Relaxed structures: Ni2PI

Films of Ni2PI with (100) faces were cut to different thicknesses. Each has the bulk's composition, and bare surfaces. Indices refer to the conventional cell of the ordered crystal (Pmn21). The in-plane lattice was held at the bulk's, and all atoms relaxed.

The (100) surface of Ni2PI (Pmn21), 3.5 Å film, relaxed in PBE (VASP):
8
Lattice="6.2344 0 0 0 6.8485 0 0 0 14.7423" pbc="T T F"
I 4.676 2.882 5.705
P 1.558 0.218 6.712
Ni 3.444 1.066 6.843
Ni 5.908 1.066 6.844
Ni 0.327 5.783 7.899
Ni 2.791 5.783 7.899
P 4.676 6.631 8.031
I 1.559 3.966 9.037

The (100) surface of Ni2PI (Pmn21), 5.2 Å film, relaxed in PBE (VASP):
12
Lattice="6.2344 0 0 0 6.8485 0 0 0 16.4847" pbc="T T F"
I 5.431 3.276 5.63
Ni 5.545 1.137 7.034
Ni 0.099 5.238 7.045
P 1.298 0.231 7.081
Ni 3.139 1.056 8.242
I 2.113 3.321 8.242
Ni 2.651 5.637 8.242
P 4.759 6.304 8.242
P 1.298 0.231 9.403
Ni 0.099 5.238 9.439
Ni 5.545 1.137 9.451
I 5.431 3.276 10.854

The (100) surface of Ni2PI (Pmn21), 7.0 Å film, relaxed in PBE (VASP):
16
Lattice="6.2344 0 0 0 6.8485 0 0 0 18.227" pbc="T T F"
I 5.075 2.027 6.254
I 2.077 4.14 6.891
Ni 3.057 1.81 7.816
Ni 5.566 0.179 7.861
Ni 3.302 6.004 8.11
P 1.458 0.351 8.272
P 5.241 4.928 8.394
Ni 5.396 2.83 8.749
Ni 2.279 4.018 9.478
P 2.124 1.921 9.833
P 4.575 6.498 9.955
Ni 0.184 0.845 10.117
Ni 6.174 5.038 10.411
Ni 2.449 6.669 10.366
I 5.195 2.709 11.336
I 1.958 4.822 11.973
